Relaxed structures: La3RhPt2Sn3

One point defect at a time was put into La3RhPt2Sn3: Sn vacancy; Pt interstitial. The perfect cell has 27 atoms. Its lattice was held, and the atoms relaxed.

La3RhPt2Sn3 (P31m), relaxed in r2SCAN:
{"group": "P31m", "cell": {"a": 7.652, "c": 4.192}, "sites": [["La", "3c", 0, 0.4158, 0.9999], ["Pt", "2b", "1/3", "2/3", 0.5], ["Rh", "1a", 0, 0, 0.0001], ["Sn", "3c", 0, 0.7572, 0.5001]]}

La3RhPt2Sn3 (P31m), relaxed in PBEsol:
{"group": "P31m", "cell": {"a": 7.552, "c": 4.161}, "sites": [["La", "3c", 0, 0.4159, 0.9999], ["Pt", "2b", "1/3", "2/3", 0.4998], ["Rh", "1a", 0, 0, 0.0002], ["Sn", "3c", 0, 0.7558, 0.5002]]}

A neutral Sn vacancy in La3RhPt2Sn3 (P31m), 27-atom cell, relaxed in r2SCAN:
26
Lattice="-3.8258 -6.6264 4.192 7.6515 0 4.192 -3.8258 6.6264 4.192" pbc="T T T"
Sn -0.894 -1.612 2.099
Sn 1.843 -0.031 2.099
La -3.085 0.046 4.125
La 1.503 2.695 4.125
La -2.232 3.866 4.131
La -2.253 -3.887 4.233
La 1.607 -2.783 4.201
Rh 0.103 -0.178 4.223
La 4.493 0.007 4.233
Rh -3.731 6.462 4.164
Sn -0.929 1.609 6.233
Pt -0.014 -4.42 6.328
Pt 3.835 -2.198 6.328
Pt -3.788 -1.998 6.259
Sn -0.91 -1.629 6.335
Sn 1.865 -0.027 6.335
Pt -3.836 2.222 6.274
Pt 3.624 2.282 6.259
Pt -0.006 4.433 6.274
Sn 2.898 -5.02 6.365
La 1.596 -2.764 8.444
La -3.19 0.033 8.395
Rh -0.022 0.039 8.389
La 1.566 2.779 8.395
Sn -0.966 -1.587 10.43
Sn 1.857 0.044 10.43

A neutral Sn vacancy in La3RhPt2Sn3 (P31m), 27-atom cell, relaxed in PBEsol:
26
Lattice="-3.776 -6.5402 4.1615 7.5519 0 4.1615 -3.776 6.5402 4.1615" pbc="T T T"
Sn -0.889 -1.594 2.084
Sn 1.825 -0.027 2.084
La -3.041 0.052 4.097
La 1.476 2.659 4.097
La -2.201 3.812 4.092
Rh -3.692 6.395 4.131
La -2.224 -3.835 4.204
La 1.585 -2.746 4.173
Rh 0.092 -0.159 4.196
La 4.433 0.008 4.204
Pt -3.738 -1.983 6.211
Sn -0.922 1.597 6.197
Pt -3.78 2.194 6.228
Pt 3.587 2.246 6.211
Pt -0.01 4.371 6.228
Sn 2.855 -4.946 6.309
Pt -0.01 -4.369 6.284
Pt 3.789 -2.176 6.284
Sn -0.899 -1.619 6.293
Sn 1.852 -0.031 6.293
La -3.153 0.03 8.33
Rh -0.025 0.043 8.327
La 1.551 2.745 8.33
La 1.58 -2.736 8.387
Sn -0.961 -1.572 10.352
Sn 1.842 0.046 10.352

A neutral Pt interstitial in La3RhPt2Sn3 (P31m), 27-atom cell, relaxed in r2SCAN:
28
Lattice="-3.8258 -6.6264 4.192 7.6515 0 4.192 -3.8258 6.6264 4.192" pbc="T T T"
Sn -0.919 -1.592 2.076
Sn 1.86 0.015 2.067
Sn -0.866 1.637 2.094
La -2.336 -3.732 4.188
La 1.599 -2.733 4.2
La 4.478 -0.114 4.172
Rh 0.041 0.019 4.181
Rh 7.586 0.03 4.194
La -2.888 0.224 4.237
La 1.541 2.774 4.18
La -2.185 3.944 4.176
Pt -0.125 -4.458 6.155
Sn 1.866 0.095 6.157
Pt 3.829 -2.25 6.272
Pt -3.789 -2.232 6.299
Sn -0.924 -1.6 6.292
Sn -0.878 1.705 6.338
Pt 3.787 2.183 6.338
Pt 0.033 4.439 6.297
Pt -3.785 2.316 6.352
Sn -5.806 0.189 6.475
La 1.298 -3.257 8.34
Pt 2.428 -0.965 8.437
La -3.14 -0.012 8.372
Rh -0.174 0.037 8.374
La 1.636 2.723 8.409
Sn -0.928 1.606 10.422
Sn -0.924 -1.62 10.49

A neutral Pt interstitial in La3RhPt2Sn3 (P31m), 27-atom cell, relaxed in PBEsol:
28
Lattice="-3.776 -6.5402 4.1615 7.5519 0 4.1615 -3.776 6.5402 4.1615" pbc="T T T"
Sn 1.839 0.011 2.043
Sn -0.924 -1.574 2.063
Sn -0.866 1.631 2.082
La 4.417 -0.107 4.134
Rh 0.038 0.022 4.15
La -2.318 -3.678 4.155
La 1.581 -2.688 4.164
Rh 7.474 0.036 4.163
La -2.852 0.236 4.216
La 1.526 2.734 4.151
La -2.155 3.89 4.155
Pt -0.118 -4.403 6.087
Sn 1.853 0.093 6.106
Pt 3.773 -2.212 6.223
Sn -0.912 -1.59 6.243
Pt -3.742 -2.19 6.265
Sn -0.867 1.687 6.297
Pt 3.746 2.153 6.304
Pt -3.731 2.286 6.314
Pt 0.037 4.384 6.25
Sn -5.719 0.187 6.441
La 1.262 -3.237 8.272
La -3.096 -0.02 8.309
Rh -0.152 0.03 8.313
Pt 2.404 -0.975 8.38
La 1.622 2.684 8.351
Sn -0.928 1.596 10.335
Sn -0.907 -1.609 10.413
